Mg5ZnSe3Te3 (P3m1)

Mg5ZnSe3Te3 was derived from Cd5ZnSe3Te3 (P3m1; itself made from Cd2SeTe by substitution) by replacing Cd by Mg.

How was it computed?
The geometry is from r2SCAN (VASP, 450 eV cutoff) under symmetry constraints. Single-point runs followed with the hybrid HSE06 (VASP). Values from PBEsol (VASP) follow a separate relaxation.

Computing times, on virtual CPUs of a shared Intel Xeon server
Method | k-points | One run
r2SCAN (VASP) | 9×9×2 | not given
r2SCAN (GPAW) | 9×9×2 | 7.3 min on 8 CPUs
PBEsol (VASP) | 9×9×2 | not given
HSE06 (VASP) | 8×8×2 | not given
One run is the wall time to compute the 12-atom cell from scratch, at fixed geometry with those k-points, plus any analysis of its bands, orbitals and charges, which differs between methods. HSE06 (VASP) takes its exact exchange from every second k-point along each axis.

Spin-orbit coupling is left out of the properties listed below, though the crystal holds Te.

What does the calculation predict?
Band gap (eV): r2SCAN gives 2.27, HSE06 gives 2.54, PBEsol gives 1.61
Formation energy (eV/atom): r2SCAN gives −1.155, PBEsol gives −0.925
Volume per atom (Å³): r2SCAN gives 29.03, PBEsol gives 28.78
Harmonic-mean electron mass (m_e): r2SCAN gives 0.201, PBEsol gives 0.169

In r2SCAN the gap is direct; the valence edge is mainly Te p; the conduction edge is mainly Se s, Mg s and Te s.

What is known of its stability?
At 0 K, the machine-learned potential PET-MAD-S 1.6 finds no imaginary vibration in a supercell of 48 atoms.

Where are the atoms?
data_Mg5ZnSe3Te3
_symmetry_space_group_name_H-M 'P3m1'
_symmetry_Int_Tables_number 156
_cell_length_a 4.348
_cell_length_b 4.348
_cell_length_c 21.28
_cell_angle_alpha 90
_cell_angle_beta 90
_cell_angle_gamma 120
loop_
_atom_site_label
_atom_site_fract_x
_atom_site_fract_y
_atom_site_fract_z
Zn1 0 0 0.4938
Se1 0 0 0.0414
Se2 0 0 0.3781
Se3 0 0 0.7033
Mg1 0 0 0.1623
Mg2 0.3333 0.6667 0.0069
Mg3 0.3333 0.6667 0.3447
Mg4 0 0 0.8243
Mg5 0.3333 0.6667 0.6686
Te1 0.3333 0.6667 0.213
Te2 0.3333 0.6667 0.5363
Te3 0.3333 0.6667 0.8752